Computed properties of BaAuSi (Pmma)

BaAuSi was built from SrAuSi (Pmma) by replacing Sr by Ba.

Method
r2SCAN: meta-GGA DFT (our DFT code), gave the structure
PBEsol: plane-wave DFT (our DFT code), relaxed for itself

Computing times, on virtual CPUs of a shared AMD EPYC server
Method | k-points | One run
r2SCAN (our DFT code) | 10×9×5 | 88 s on 1 CPU
PBEsol (our DFT code) | 10×9×5 | 42 s on 1 CPU
rSCAN (GPAW) | 10×9×5 | not given
HSE06 (our DFT code) | 8×7×4 | 41 s on 4 CPUs
One run is the wall time to compute the 6-atom cell from scratch, at fixed geometry with those k-points, plus any analysis of its bands, orbitals and charges, which differs between methods.

The plasma energy is the unscreened one, from the bands' slopes on the Fermi surface, which was sampled on a fine grid of its own, and not on the k-mesh. It is not the plasmon's energy, which is shifted by transitions between bands. Among metals that have been measured, Drude fits to optical data mostly come within 10% of such values for simple and noble metals. They are up to about 40% lower for transition metals and their compounds, and lower still for strongly correlated ones. The mean over directions is a root mean square. Spin-orbit coupling can matter with Au: in tests on metals with 5d elements, it lowered the plasma energy by 5% typically and 17% at most. The resistivity is only the part that phonons cause in a perfect, ordered crystal, by the Boltzmann equation with harmonic phonons and no thermal expansion. In tests, half of 74 compounds measured 1.1 to 2 times r2SCAN's value, or 1.2 to 2.1 times PBEsol's, in part from their defects. A quarter measured more, carbides often several times as much, and a few about a third less than was computed. Spin-orbit coupling is left out, and can matter with Au: in tests with Ta, W, Re, Ir and Pt, leaving it out put the resistivity 4 to 36% low. The mean over directions is the inverse of the mean conductivity, and is near a polycrystal's value.

Structure
The crystal is orthorhombic (Pmma). Its primitive cell in JSON:
{"lattice_angstrom": [[4.1347, 0.0, 0.0], [0.0, 4.8616, 0.0], [0.0, 0.0, 8.1069]], "species": ["Si", "Si", "Ba", "Ba", "Au", "Au"], "fractional": [[0.25, 0.5, 0.9218], [0.75, 0.5, 0.0782], [0.25, 0.0, 0.2458], [0.75, 0.0, 0.7542], [0.25, 0.5, 0.6165], [0.75, 0.5, 0.3835]]}

Stability
At 0 K, r2SCAN finds no imaginary vibration in a supercell of 108 atoms.

Properties
Property | r2SCAN | PBEsol
Formation energy (eV/atom) | −0.642 | −0.585
Volume per atom (Å³) | 27.16 | 26.13
Resistivity from phonons at 300 K (mean over directions), in μΩ cm | 32.6 | 32.2
Drude plasma energy (mean over directions), in eV | 3.66 | 3.81

It has no band gap in r2SCAN. It has none in HSE06 either.